RbCdBiBrCl5 (P1)

This crystal was derived from CsCdBiBr6 (P312) by replacing Cs by Rb, then replacing 83.3% of the Br by Cl in an ordered pattern.

Method
We optimised the atoms and lattice with plane-wave HSE06 in VASP. For comparison we relaxed it with r2SCAN (VASP) and the machine-learned potential PET-OMAD-S.

Computing times, on virtual CPUs of a shared Intel Xeon server
Method | k-points | One run
HSE06 (VASP) | 3×3×3 | 5.1 min on 16 CPUs
r2SCAN (VASP) | 4×4×4 | 3.3 min on 4 CPUs
LAK (VASP) | 4×4×4 | 12 min on 1 CPU
DD-r2SCANH (VASP) | 2×2×2 | 2.3 min on 6 CPUs
PET-OMAD-S | n/a | under 1 s on 1 CPU
One run is the wall time to compute the 9-atom cell from scratch, at fixed geometry with those k-points, plus any analysis of its bands, orbitals and charges, which differs between methods. One run of DD-r2SCANH (VASP) leaves out the run for its permittivity. Semilocal runs correct the energies, forces and stresses of HSE06 (VASP) for a coarse k-mesh, and a single run's time leaves them out.

Spin-orbit coupling is left out of the properties listed below, though the crystal holds Bi. The formation energy's elemental references include the Br2 molecule. The HSE06 k-mesh is coarse, which can put its gap about 0.05 eV off.

Properties
Band gap (eV): HSE06 gives 4.87, r2SCAN gives 4.34
Formation energy (eV/atom): HSE06 gives −1.326, r2SCAN gives −1.455, PET-OMAD-S gives −1.277
Volume per atom (Å³): HSE06 gives 35.11, r2SCAN gives 34.21, PET-OMAD-S gives 33.61
Bulk modulus (GPa): PET-OMAD-S gives 13

In HSE06 the gap is indirect. The hybrid DD-r2SCANH in the program VASP disagrees on the band gap, giving 6.27 eV. TASK in the program GPAW has no result, as it didn't converge within the allowed steps.

Stability
At 0 K, PET-OMAD-S finds a vibration that is very soft or unstable.

Structure
data_RbCdBiBrCl5
_symmetry_space_group_name_H-M 'P1'
_symmetry_Int_Tables_number 1
_cell_length_a 7.009
_cell_length_b 7.093
_cell_length_c 7.315
_cell_angle_alpha 88.64
_cell_angle_beta 87.18
_cell_angle_gamma 60.46
loop_
_atom_site_label
_atom_site_fract_x
_atom_site_fract_y
_atom_site_fract_z
Cl1 0.3725 0.6258 0.7136
Cl2 0.9827 0.383 0.7136
Cl3 0.6171 0.9932 0.7102
Cl4 0.0094 0.6336 0.2984
Cl5 0.6503 0.3714 0.2988
Br1 0.3858 0.9907 0.2717
Cd1 0.6695 0.6671 0.5031
Rb1 0.9771 0.0008 0.9883
Bi1 0.3357 0.3345 0.5024